Relaxed structures: Ti2O

In Ti2O, a fraction x of the Ti atoms was replaced by Zr. Every composition used one cell of 12 atoms with 8 of these sites, and the atoms and the lattice relaxed.

ZrTi7O4 (P3m1), relaxed in PBEsol (VASP):
{"group": "P3m1", "cell": {"a": 5.994, "c": 4.786}, "sites": [["O", "1b", "1/3", "2/3", 0.0029], ["O", "3d", 0.3194, 0.1597, 0.9935], ["Ti", "1a", 0, 0, 0.7267], ["Ti", "3d", 0.0038, 0.5019, 0.7457], ["Ti", "3d", 0.1677, 0.3354, 0.2622], ["Zr", "1c", "2/3", "1/3", 0.2663]]}

Zr5Ti3O4 (Cm), relaxed in PBEsol (VASP):
{"group": "Cm", "cell": {"a": 10.875, "b": 6.343, "c": 4.994, "beta": 91.19}, "sites": [["O", "2a", 0.4923, 0, 0.0066], ["O", "2a", 0.4996, 0.5, 0.999], ["O", "4b", 0.2537, 0.2378, 0.0054], ["Ti", "2a", 0.165, 0, 0.7558], ["Ti", "2a", 0.3347, 0, 0.2505], ["Ti", "2a", 0.3354, 0.5, 0.2376], ["Zr", "2a", 0.1656, 0.5, 0.7547], ["Zr", "4b", 0.0888, 0.2477, 0.2619], ["Zr", "4b", 0.4112, 0.2513, 0.7306]]}

Zr7TiO4 (P3m1), relaxed in PBEsol (VASP):
{"group": "P3m1", "cell": {"a": 6.463, "c": 5.068}, "sites": [["O", "1c", "2/3", "1/3", 0.0011], ["O", "3d", 0.175, 0.3499, 0.9936], ["Ti", "1b", "1/3", "2/3", 0.7495], ["Zr", "1a", 0, 0, 0.2453], ["Zr", "3d", 0.0025, 0.5013, 0.2597], ["Zr", "3d", 0.3311, 0.1656, 0.7481]]}
